CaNb2O6 (P42/mnm)

CaNb2O6 was modelled from MgNb2O6 (P42/mnm; itself made from MgTa2O6 by substitution) by replacing Mg by Ca.

How was it computed?
VASP relaxed the cell in r2SCAN, with PBE PAW potentials (O, Ca_sv, Nb_sv), a 520 eV cutoff, Gaussian smearing of 0.02 eV. That geometry also served for the hybrid HSE06@PBE (GPAW). A copy was also relaxed with PBEsol (VASP).

Computing times, on virtual CPUs of a shared server
Method | k-points | One run
r2SCAN (VASP) | 4×4×2 | not given
PBEsol (VASP) | 4×4×2 | not given
mBJ (VASP) | 4×4×2 | not given
HSE06@PBE (GPAW) | 3×3×1 | 2.7 min on 4 CPUs
One run is the wall time to compute the 18-atom cell from scratch, at fixed geometry with those k-points, plus any analysis of its bands, orbitals and charges, which differs between methods.

A machine-learned potential finds that this structure, once disturbed, distorts and gains at least 8 meV per atom. In PBEsol, the conduction edge lies off the points of symmetry and was only roughly located, which at times puts the electron mass 10% or more off.

Where are the atoms?
data_CaNb2O6
_symmetry_space_group_name_H-M 'P42/mnm'
_symmetry_Int_Tables_number 136
_cell_length_a 4.872
_cell_length_b 4.872
_cell_length_c 9.578
_cell_angle_alpha 90
_cell_angle_beta 90
_cell_angle_gamma 90
loop_
_atom_site_label
_atom_site_fract_x
_atom_site_fract_y
_atom_site_fract_z
O1 0.2867 0.2867 0.3079
O2 0.3248 0.3248 0
Ca1 0 0 0
Nb1 0 0 0.3331

What does the calculation predict?
Property | Method and value
Band gap (eV) | r2SCAN gives 2.40, HSE06@PBE gives 3.86, PBEsol gives 2.03
Formation energy (eV/atom) | r2SCAN gives −3.095, PBEsol gives −2.910
Volume per atom (Å³) | r2SCAN gives 12.63, PBEsol gives 12.49
Harmonic-mean electron mass (m_e) | PBEsol gives 1.258

In r2SCAN the gap is direct; the valence edge is mainly O p; the conduction edge is mainly Nb d. mBJ in the program VASP disagrees on the harmonic-mean electron mass, giving 1.946 m_e.

What has been measured?
A sample of this composition has been made, with a cell that fits Pbcn (Feng et al., 2021).

What is known of its stability?
At 0 K, the machine-learned potential SevenNet-0 finds it unstable, with imaginary vibration at the zone centre (down to 126i cm⁻¹).